HfWTi2O8 (Cmm2)

The starting structure is that of TiO2 (P4_2/mnm), with 1/4 of the Ti replaced by Hf and 1/4 of the Ti replaced by W in one ordered arrangement.

Method
The geometry is from PBEsol (our DFT code, 420 eV cutoff) under symmetry constraints. Single-point runs followed with PBEsol+U (VASP; U = 4.2 eV on Ti d, U = 3.1 eV on V d) and r2SCAN+rVV10 (VASP). Values from the machine-learned potential PET-OMat-S follow a separate relaxation.

Computing times, on virtual CPUs of a shared Intel Xeon (Granite Rapids) server
Method | k-points | One run
PBEsol (our DFT code) | 7×7×5 | 1.8 min on 4 CPUs
PBEsol+U (VASP) | 7×7×5 | not given
r2SCAN+rVV10 (VASP) | 7×7×5 | not given
HSE06 (our DFT code) | 4×4×3 | 90 s on 12 CPUs
PET-OMat-S | n/a | under 1 s on 1 CPU
One run is the wall time to compute the 12-atom cell from scratch, at fixed geometry with those k-points, plus any analysis of its bands, orbitals and charges, which differs between methods.

The density of states is a broadened average over interpolated bands, and can be 20% or more from the value at the Fermi level itself. The spins were started parallel, and another order may lie lower.

Structure
{"space_group": "Cmm2 (No. 35)", "abc_angstrom": [6.595, 6.706, 6.041], "angles": [90, 90, 90], "sites": [["O", "4d", 0.2967, 0, 0.2618], ["O", "4e", 0, 0.1883, 0.0058], ["O", "4d", 0.299, 0, 0.7394], ["O", "4e", 0, 0.2041, 0.4907], ["Ti", "2b", 0, 0.5, 0.5078], ["Ti", "2a", 0, 0, 0.7368], ["Hf", "2b", 0, 0.5, 0.9982], ["W", "2a", 0, 0, 0.2619]]}

Properties
Property | Method and value
Formation energy (eV/atom) | PBEsol gives −2.873
Spin moment per atom (μB) | PBEsol gives 0.13, PBEsol+U gives 0.16, r2SCAN+rVV10 gives 0.17
Volume per atom (Å³) | PBEsol gives 11.13, PET-OMat-S gives 11.64
Density of states within 0.4 eV of E_F (states/eV per atom) | PBEsol gives 0.42, PBEsol+U gives 0.25, r2SCAN+rVV10 gives 0.27

It has no band gap in PBEsol, and the states at the Fermi level are mainly Ti d and W d.

Stability
At 0 K, PET-OMat-S finds it unstable, with imaginary vibration at the zone centre (down to 234i cm⁻¹).